Tetragonal TiRuAl from first principles

TiRuAl was modelled from TiCuAl (I4mm; itself made from Al by substitution) by replacing Cu by Ru.

Method
PBEsol: plane-wave DFT, gave the structure
MACE-MPA-0: machine-learned potential, relaxed for itself
r2SCAN: meta-GGA DFT, relaxed for itself

Computing times, on virtual CPUs of a shared Intel Xeon (Granite Rapids) server
Method | k-points | One run
PBEsol | 13×13×13 | 2.5 min on 1 CPU
r2SCAN | 13×13×13 | 96 s on 2 CPUs
MACE-MPA-0 | n/a | under 1 s on 1 CPU
One run is the wall time to compute the 3-atom cell from scratch, at fixed geometry with those k-points, plus any analysis of its bands, orbitals and charges, which differs between methods.

The cell's proportions changed by 27% as it relaxed. The plasma energy is the unscreened one, from the bands' slopes on the Fermi surface, which was sampled on a fine grid of its own, and not on the k-mesh. It is not the plasmon's energy, which is shifted by transitions between bands. Among metals that have been measured, Drude fits to optical data mostly come within 10% of such values for simple and noble metals. They are up to about 40% lower for transition metals and their compounds, and lower still for strongly correlated ones. The mean over directions is a root mean square. The spins were started parallel, and another order may lie lower.

Properties
Property | Method and value
Formation energy (eV/atom) | PBEsol gives −0.589, MACE-MPA-0 gives −0.638, r2SCAN gives −0.677
Spin moment per atom (μB) | PBEsol gives 0.22, r2SCAN gives 0.32
Volume per atom (Å³) | PBEsol gives 14.45, MACE-MPA-0 gives 14.85, r2SCAN gives 14.68
Drude plasma energy (mean over directions), in eV | PBEsol gives 3.00, r2SCAN gives 2.32

It has no band gap in PBEsol, and the states at the Fermi level are mainly Ti d and Ru d.

Stability
At 0 K, PBEsol finds no imaginary vibration at the zone centre.

Structure
Tetragonal, I4mm (No. 107), with a = 3.091 Å, c = 9.073 Å
Al 2a (0, 0, 0.676)
Ti 2a (0, 0, 0.988)
Ru 2a (0, 0, 0.336)